Computed properties of PbCdSnTe2Se (Cm)

PbCdSnTe2Se was modelled from PbCdSnTe3 (Cm; itself made from PbTe by substitution) by replacing 33.3% of the Te by Se in an ordered pattern.

VASP relaxed the cell in PBEsol, with PBE PAW potentials (Se, Cd, Sn_d, Te, Pb_d), a 450 eV cutoff, Gaussian smearing of 0.02 eV. A copy was also relaxed with the machine-learned potential PET-OMat-S.

Computing times, on virtual CPUs of a shared server
Method | k-points | One run
PBEsol (VASP) | 6×3×6 | 5.2 min on 2 CPUs
PET-OMat-S | n/a | under 1 s on 1 CPU
One run is the wall time to compute the 12-atom cell from scratch, at fixed geometry with those k-points, plus any analysis of its bands, orbitals and charges, which differs between methods.

data_PbCdSnTe2Se
_symmetry_space_group_name_H-M 'Cm'
_symmetry_Int_Tables_number 8
_cell_length_a 18.727
_cell_length_b 4.373
_cell_length_c 8.74
_cell_angle_alpha 90
_cell_angle_beta 103.39
_cell_angle_gamma 90
loop_
_atom_site_label
_atom_site_fract_x
_atom_site_fract_y
_atom_site_fract_z
Cd1 0.8347 0 0.9479
Cd2 0.5017 0 0.7397
Sn1 0.1701 0 0.0796
Sn2 0.8392 0 0.4245
Te1 0.9944 0 0.984
Se1 0.3273 0 0.1474
Te2 0.6676 0 0.3218
Se2 0.9999 0 0.5177
Te3 0.3389 0 0.6719
Te4 0.6677 0 0.8327
Pb1 0.4946 0 0.2551
Pb2 0.1639 0 0.5775

Cd has 2 Se at 2.82 to 2.92 and 4 Te at 2.93 to 3.27 Å.

At 0 K, PET-OMat-S finds no imaginary vibration in a supercell of 48 atoms. Its PBEsol energy of mixing from PbCdSnTe3 and PbCdSnSe3 in the Cm structure is +14 meV/atom.

Formation energy (eV/atom): PBEsol gives −0.341, PET-OMat-S gives −0.370
Volume per atom (Å³): PBEsol gives 29.01, PET-OMat-S gives 31.21
Bulk modulus (GPa): PET-OMat-S gives 24

It has no band gap in PBEsol.